Relaxed structures: VAl5

Films of VAl5 with (10-10) faces were cut to different thicknesses. Each has the bulk's composition, and bare surfaces. Indices refer to the conventional cell of the ordered crystal (P6322). On the hexagonal axes of the simpler crystal in which Al and V aren't told apart, (10-10) is of the type {11-20}. The in-plane lattice was held at the bulk's, and all atoms relaxed.

VAl5 (P6322), spin-polarized, relaxed in PBEsol:
{"group": "P6_322", "cell": {"a": 4.865, "c": 8.794}, "sites": [["Al", "2b", 0, 0, 0.25], ["Al", "2d", "1/3", "2/3", 0.75], ["Al", "6g", 0, 0.3406, 0.5], ["V", "2c", "1/3", "2/3", 0.25]]}

VAl5 (P6322), spin-polarized, relaxed in r2SCAN+D3(BJ):
{"group": "P6_322", "cell": {"a": 4.824, "c": 8.791}, "sites": [["Al", "2b", 0, 0, 0.25], ["Al", "2d", "1/3", "2/3", 0.75], ["Al", "6g", 0, 0.3384, 0.5], ["V", "2c", "1/3", "2/3", 0.25]]}

The (10-10) surface of VAl5 (P6322), 4.2 Å film, spin-polarized, relaxed in r2SCAN:
12
Lattice="4.8541 0 0 0 8.8414 0 0 0 15.8697" pbc="T T F"
Al 3.334 4.435 6.504
Al 0 6.631 6.51
Al 1.52 8.827 6.504
V 0 2.21 6.683
Al 3.963 0 7.935
Al 2.427 2.21 7.873
Al 0.891 4.421 7.935
Al 2.427 6.631 7.997
V 0 6.631 9.186
Al 1.52 0.015 9.366
Al 0 2.21 9.359
Al 3.334 4.406 9.366

The (10-10) surface of VAl5 (P6322), 4.2 Å film, spin-polarized, relaxed in PBEsol:
12
Lattice="4.8653 0 0 0 8.7945 0 0 0 15.8697" pbc="T T F"
Al 1.517 0.012 6.484
Al 3.348 4.385 6.484
Al 0 6.596 6.476
V 0 2.199 6.743
Al 3.986 0 7.935
Al 2.433 2.199 7.882
Al 0.88 4.397 7.935
Al 2.433 6.596 7.988
V 0 6.596 9.127
Al 0 2.199 9.394
Al 3.348 4.41 9.386
Al 1.517 8.782 9.386

The (10-10) surface of VAl5 (P6322), 4.2 Å film, spin-polarized, relaxed in r2SCAN+D3(BJ):
12
Lattice="4.8236 0 0 0 8.7915 0 0 0 15.8697" pbc="T T F"
Al 3.294 4.409 6.497
Al 0 6.594 6.514
Al 1.53 8.778 6.497
V 0 2.198 6.67
Al 3.953 0 7.935
Al 2.412 2.198 7.877
Al 0.871 4.396 7.935
Al 2.412 6.594 7.993
V 0 6.594 9.199
Al 1.53 0.013 9.373
Al 0 2.198 9.356
Al 3.294 4.383 9.373

The (10-10) surface of VAl5 (P6322), 8.4 Å film, spin-polarized, relaxed in r2SCAN:
24
Lattice="4.8541 0 0 0 8.8414 0 0 0 20.0831" pbc="T T F"
Al 0 6.631 6.547
Al 3.293 4.448 6.553
Al 1.561 8.814 6.553
V 0 2.21 6.703
Al 2.427 2.21 7.946
Al 0.848 4.45 7.896
Al 4.006 8.812 7.896
Al 2.427 6.631 7.964
V 0 6.631 9.31
Al 1.539 0.01 9.387
Al 0 2.21 9.415
Al 3.315 4.41 9.387
Al 0.888 4.431 10.696
Al 2.427 6.631 10.668
Al 3.967 8.831 10.696
V 2.427 2.21 10.774
Al 0 2.21 12.119
Al 0 6.631 12.137
Al 1.579 0.03 12.187
Al 3.275 4.391 12.187
V 2.427 6.631 13.38
Al 3.989 0.028 13.53
Al 2.427 2.21 13.536
Al 0.866 4.393 13.53

The (10-10) surface of VAl5 (P6322), 8.4 Å film, spin-polarized, relaxed in PBEsol:
24
Lattice="4.8653 0 0 0 8.7945 0 0 0 20.0831" pbc="T T F"
Al 3.304 4.403 6.544
Al 0 6.596 6.536
Al 1.561 8.789 6.544
V 0 2.199 6.752
Al 2.433 2.199 7.943
Al 0.834 4.419 7.887
Al 4.031 8.773 7.887
Al 2.433 6.596 7.964
V 0 6.596 9.294
Al 1.532 0.013 9.395
Al 0 2.199 9.418
Al 3.333 4.384 9.395
Al 0.901 4.41 10.688
Al 2.433 6.596 10.665
Al 3.965 8.781 10.688
V 2.433 2.199 10.789
Al 0 2.199 12.119
Al 0 6.596 12.14
Al 1.598 0.022 12.196
Al 3.267 4.375 12.196
V 2.433 6.596 13.331
Al 3.994 0.006 13.539
Al 2.433 2.199 13.547
Al 0.871 4.391 13.539

The (10-10) surface of VAl5 (P6322), 8.4 Å film, spin-polarized, relaxed in r2SCAN+D3(BJ):
24
Lattice="4.8236 0 0 0 8.7915 0 0 0 20.0831" pbc="T T F"
Al 0 6.594 6.547
Al 3.257 4.421 6.553
Al 1.566 8.767 6.553
V 0 2.198 6.698
Al 0.834 4.424 7.903
Al 3.99 8.763 7.903
Al 2.412 2.198 7.956
Al 2.412 6.594 7.972
V 0 6.594 9.31
Al 1.538 0.009 9.388
Al 0 2.198 9.413
Al 3.286 4.387 9.388
Al 0.874 4.405 10.695
Al 2.412 6.594 10.67
Al 3.949 8.782 10.695
V 2.412 2.198 10.773
Al 0 2.198 12.111
Al 0 6.594 12.128
Al 1.578 0.028 12.18
Al 3.245 4.367 12.18
V 2.412 6.594 13.385
Al 3.978 0.025 13.53
Al 2.412 2.198 13.536
Al 0.845 4.371 13.53

The (10-10) surface of VAl5 (P6322), 12.6 Å film, spin-polarized, relaxed in r2SCAN (doubtful):
36
Lattice="4.8541 0 0 0 8.8414 0 0 0 24.2965" pbc="T T F"
Al 3.294 4.461 6.571
Al 0 6.631 6.574
Al 1.561 8.801 6.571
V 0 2.21 6.71
Al 2.427 2.21 7.927
Al 0.846 4.446 7.923
Al 4.008 8.816 7.923
Al 2.427 6.631 8.01
V 0 6.631 9.327
Al 1.558 0.001 9.386
Al 0 2.21 9.431
Al 3.296 4.42 9.386
V 2.427 2.21 10.732
Al 0.846 4.435 10.727
Al 2.427 6.631 10.748
Al 4.008 8.827 10.727
Al 1.628 0 12.148
Al 3.226 4.421 12.148
Al 0 6.631 12.129
Al 0 2.21 12.168
Al 2.427 2.21 13.549
Al 4.008 0.015 13.57
Al 0.846 4.406 13.57
V 2.427 6.631 13.565
Al 3.296 4.422 14.911
Al 0 6.631 14.865
Al 1.558 8.84 14.911
V 0 2.21 14.969
Al 2.427 2.21 16.286
Al 4.008 0.025 16.374
Al 0.846 4.395 16.374
Al 2.427 6.631 16.37
V 0 6.631 17.587
Al 1.561 0.041 17.726
Al 0 2.21 17.723
Al 3.294 4.38 17.726

The (10-10) surface of VAl5 (P6322), 12.6 Å film, spin-polarized, relaxed in PBEsol:
36
Lattice="4.8653 0 0 0 8.7945 0 0 0 24.2965" pbc="T T F"
Al 3.305 4.421 6.561
Al 0 6.596 6.569
Al 1.56 8.77 6.561
V 0 2.199 6.738
Al 2.433 2.199 7.939
Al 0.832 4.414 7.92
Al 4.034 8.778 7.92
Al 2.433 6.596 8.025
V 0 6.596 9.311
Al 1.555 0.004 9.403
Al 0 2.199 9.433
Al 3.31 4.393 9.403
V 2.433 2.199 10.738
Al 0.85 4.412 10.727
Al 4.015 8.78 10.727
Al 2.433 6.596 10.756
Al 1.639 0 12.148
Al 3.226 4.397 12.148
Al 0 6.596 12.125
Al 0 2.199 12.171
Al 2.433 2.199 13.541
Al 4.015 0.015 13.57
Al 0.85 4.383 13.57
V 2.433 6.596 13.559
Al 3.31 4.402 14.894
Al 0 6.596 14.864
Al 1.555 8.79 14.894
V 0 2.199 14.985
Al 2.433 2.199 16.272
Al 4.034 0.017 16.376
Al 0.832 4.381 16.376
Al 2.433 6.596 16.358
V 0 6.596 17.558
Al 1.56 0.024 17.735
Al 0 2.199 17.727
Al 3.305 4.373 17.735

The (10-10) surface of VAl5 (P6322), 12.6 Å film, spin-polarized, relaxed in r2SCAN+D3(BJ) (doubtful):
36
Lattice="4.8236 0 0 0 8.7915 0 0 0 24.2965" pbc="T T F"
Al 3.261 4.436 6.587
Al 0 6.594 6.589
Al 1.562 8.751 6.587
V 0 2.198 6.716
Al 0.834 4.419 7.946
Al 3.99 8.768 7.946
Al 2.412 2.198 7.952
Al 2.412 6.594 8.034
V 0 6.594 9.339
Al 1.553 0 9.403
Al 0 2.198 9.441
Al 3.27 4.395 9.403
V 2.412 2.198 10.739
Al 0.838 4.41 10.737
Al 3.986 8.778 10.737
Al 2.412 6.594 10.759
Al 1.618 0 12.148
Al 3.206 4.396 12.148
Al 0 6.594 12.132
Al 0 2.198 12.165
Al 2.412 2.198 13.537
Al 3.986 0.014 13.559
Al 0.838 4.382 13.559
V 2.412 6.594 13.557
Al 1.553 0 14.894
Al 3.27 4.396 14.894
Al 0 6.594 14.856
V 0 2.198 14.957
Al 2.412 2.198 16.263
Al 2.412 6.594 16.345
Al 3.99 0.024 16.351
Al 0.834 4.372 16.351
V 0 6.594 17.58
Al 1.562 0.041 17.71
Al 0 2.198 17.708
Al 3.261 4.355 17.71
